Relaxed structures: MnRuFeAl

In MnRuFeAl, every Mn atom was replaced by Cr, Cu or Re. Each began in the structure of MnRuFeAl, and the atoms and the lattice relaxed within its symmetry.

MnRuFeAl (F-43m), spin-polarized, not the ground state, relaxed in optPBE-vdW (VASP):
{"group": "F-43m", "cell": {"a": 5.851}, "sites": [["Al", "4b", 0, 0, 0.5], ["Fe", "4c", 0.25, 0.25, 0.25], ["Mn", "4a", 0, 0, 0], ["Ru", "4d", 0.25, 0.25, 0.75]]}

MnRuFeAl (F-43m), spin-polarized, not the ground state, relaxed in LDA (GPAW):
{"group": "F-43m", "cell": {"a": 5.718}, "sites": [["Al", "4b", 0, 0, 0.5], ["Fe", "4c", 0.25, 0.25, 0.25], ["Mn", "4a", 0, 0, 0], ["Ru", "4d", 0.25, 0.25, 0.75]]}

MnRuFeAl (F-43m), spin-polarized, not the ground state, relaxed in r2SCAN (VASP) (doubtful):
{"group": "F-43m", "cell": {"a": 5.952}, "sites": [["Al", "4b", 0, 0, 0.5], ["Fe", "4c", 0.25, 0.25, 0.25], ["Mn", "4a", 0, 0, 0], ["Ru", "4d", 0.25, 0.25, 0.75]]}

CrRuFeAl (F-43m), spin-polarized, relaxed in LDA (GPAW):
{"group": "F-43m", "cell": {"a": 5.714}, "sites": [["Al", "4b", 0, 0, 0.5], ["Cr", "4a", 0, 0, 0], ["Fe", "4c", 0.25, 0.25, 0.25], ["Ru", "4d", 0.25, 0.25, 0.75]]}

CuRuFeAl (F-43m), spin-polarized, unstable to distortion according to a learned potential, relaxed in LDA (GPAW):
{"group": "F-43m", "cell": {"a": 5.775}, "sites": [["Al", "4b", 0, 0, 0.5], ["Cu", "4a", 0, 0, 0], ["Fe", "4c", 0.25, 0.25, 0.25], ["Ru", "4d", 0.25, 0.25, 0.75]]}

ReRuFeAl (F-43m), spin-polarized, unstable to distortion according to a learned potential, relaxed in optPBE-vdW (VASP):
{"group": "F-43m", "cell": {"a": 6.012}, "sites": [["Al", "4b", 0, 0, 0.5], ["Fe", "4c", 0.25, 0.25, 0.25], ["Re", "4a", 0, 0, 0], ["Ru", "4d", 0.25, 0.25, 0.75]]}

ReRuFeAl (F-43m), spin-polarized, unstable to distortion according to a learned potential, relaxed in LDA (GPAW):
{"group": "F-43m", "cell": {"a": 5.881}, "sites": [["Al", "4b", 0, 0, 0.5], ["Fe", "4c", 0.25, 0.25, 0.25], ["Re", "4a", 0, 0, 0], ["Ru", "4d", 0.25, 0.25, 0.75]]}

ReRuFeAl (F-43m), spin-polarized, unstable to distortion according to a learned potential, relaxed in r2SCAN (GPAW) (doubtful):
{"group": "F-43m", "cell": {"a": 6.001}, "sites": [["Al", "4b", 0, 0, 0.5], ["Fe", "4c", 0.25, 0.25, 0.25], ["Re", "4a", 0, 0, 0], ["Ru", "4d", 0.25, 0.25, 0.75]]}

ReRuFeAl (F-43m), held on the lattice of MnRuFeAl, spin-polarized, relaxed in PBEsol (VASP):
{"group": "F-43m", "cell": {"a": 5.771}, "sites": [["Al", "4b", 0, 0, 0.5], ["Fe", "4c", 0.25, 0.25, 0.25], ["Re", "4a", 0, 0, 0], ["Ru", "4d", 0.25, 0.25, 0.75]]}

ReRuFeAl (F-43m), held on the lattice of MnRuFeAl, spin-polarized, relaxed in LDA (GPAW):
{"group": "F-43m", "cell": {"a": 5.718}, "sites": [["Al", "4b", 0, 0, 0.5], ["Fe", "4c", 0.25, 0.25, 0.25], ["Re", "4a", 0, 0, 0], ["Ru", "4d", 0.25, 0.25, 0.75]]}
